Relaxed structures: ZrV2Ga4

In ZrV2Ga4, one Zr atom in 4 was replaced by Sc, Hf or Ta. All runs used one cell of 28 atoms, in which the atoms and the lattice relaxed.

Sc substituting for Zr in ZrV2Ga4 (I4/mmm), 1 in 4, relaxed in r2SCAN:
{"group": "I4/mmm", "cell": {"a": 9.104, "c": 10.312}, "sites": [["Ga", "8i", 0, 0.3009, 0], ["Ga", "8j", 0, 0.3041, 0.5], ["Ga", "16n", 0, 0.1974, 0.251], ["Sc", "2a", 0, 0, 0], ["V", "16m", 0.2497, 0.2497, 0.3757], ["Zr", "2b", 0, 0, 0.5], ["Zr", "4d", 0, 0.5, 0.25]]}

Sc substituting for Zr in ZrV2Ga4 (I4/mmm), 1 in 4, relaxed in PBEsol:
{"group": "I4/mmm", "cell": {"a": 9.055, "c": 10.247}, "sites": [["Ga", "8i", 0, 0.3003, 0], ["Ga", "8j", 0, 0.3037, 0.5], ["Ga", "16n", 0, 0.1979, 0.251], ["Sc", "2a", 0, 0, 0], ["V", "16m", 0.2497, 0.2497, 0.3758], ["Zr", "2b", 0, 0, 0.5], ["Zr", "4d", 0, 0.5, 0.25]]}

Sc substituting for Zr in ZrV2Ga4 (I4/mmm), 1 in 4, relaxed in HSE06:
{"group": "I4/mmm", "cell": {"a": 9.104, "c": 10.293}, "sites": [["Ga", "8i", 0, 0.3003, 0], ["Ga", "8j", 0, 0.3032, 0.5], ["Ga", "16n", 0, 0.1983, 0.2511], ["Sc", "2a", 0, 0, 0], ["V", "16m", 0.2498, 0.2498, 0.3755], ["Zr", "2b", 0, 0, 0.5], ["Zr", "4d", 0, 0.5, 0.25]]}

Hf substituting for Zr in ZrV2Ga4 (I4/mmm), 1 in 4, relaxed in r2SCAN:
{"group": "I4/mmm", "cell": {"a": 9.088, "c": 10.312}, "sites": [["Ga", "8i", 0, 0.3023, 0], ["Ga", "8j", 0, 0.3034, 0.5], ["Ga", "16n", 0, 0.1968, 0.2502], ["Hf", "2a", 0, 0, 0], ["V", "16m", 0.2497, 0.2497, 0.1249], ["Zr", "2b", 0, 0, 0.5], ["Zr", "4d", 0, 0.5, 0.25]]}

Hf substituting for Zr in ZrV2Ga4 (I4/mmm), 1 in 4, relaxed in PBEsol:
{"group": "I4/mmm", "cell": {"a": 9.041, "c": 10.247}, "sites": [["Ga", "8i", 0, 0.302, 0], ["Ga", "8j", 0, 0.3028, 0.5], ["Ga", "16n", 0, 0.1974, 0.2503], ["Hf", "2a", 0, 0, 0], ["V", "16m", 0.2497, 0.2497, 0.1249], ["Zr", "2b", 0, 0, 0.5], ["Zr", "4d", 0, 0.5, 0.25]]}

Hf substituting for Zr in ZrV2Ga4 (I4/mmm), 1 in 4, relaxed in HSE06:
{"group": "I4/mmm", "cell": {"a": 9.092, "c": 10.292}, "sites": [["Ga", "8i", 0, 0.3021, 0], ["Ga", "8j", 0, 0.3024, 0.5], ["Ga", "16n", 0, 0.1978, 0.2504], ["Hf", "2a", 0, 0, 0], ["V", "16m", 0.2497, 0.2497, 0.1248], ["Zr", "2b", 0, 0, 0.5], ["Zr", "4d", 0, 0.5, 0.25]]}

Ta substituting for Zr in ZrV2Ga4 (I4/mmm), 1 in 4, relaxed in r2SCAN:
{"group": "I4/mmm", "cell": {"a": 9.061, "c": 10.289}, "sites": [["Ga", "8i", 0, 0.2978, 0], ["Ga", "8j", 0, 0.305, 0.5], ["Ga", "16n", 0, 0.1959, 0.2485], ["Ta", "2a", 0, 0, 0], ["V", "16m", 0.2494, 0.2494, 0.3747], ["Zr", "2b", 0, 0, 0.5], ["Zr", "4d", 0, 0.5, 0.25]]}

Ta substituting for Zr in ZrV2Ga4 (I4/mmm), 1 in 4, relaxed in PBEsol:
{"group": "I4/mmm", "cell": {"a": 9.014, "c": 10.227}, "sites": [["Ga", "8i", 0, 0.2979, 0], ["Ga", "8j", 0, 0.3045, 0.5], ["Ga", "16n", 0, 0.1965, 0.2489], ["Ta", "2a", 0, 0, 0], ["V", "16m", 0.2496, 0.2496, 0.3747], ["Zr", "2b", 0, 0, 0.5], ["Zr", "4d", 0, 0.5, 0.25]]}

Ta substituting for Zr in ZrV2Ga4 (I4/mmm), 1 in 4, relaxed in HSE06:
{"group": "I4/mmm", "cell": {"a": 9.062, "c": 10.269}, "sites": [["Ga", "8i", 0, 0.2972, 0], ["Ga", "8j", 0, 0.3037, 0.5], ["Ga", "16n", 0, 0.1967, 0.2487], ["Ta", "2a", 0, 0, 0], ["V", "16m", 0.2495, 0.2495, 0.3749], ["Zr", "2b", 0, 0, 0.5], ["Zr", "4d", 0, 0.5, 0.25]]}
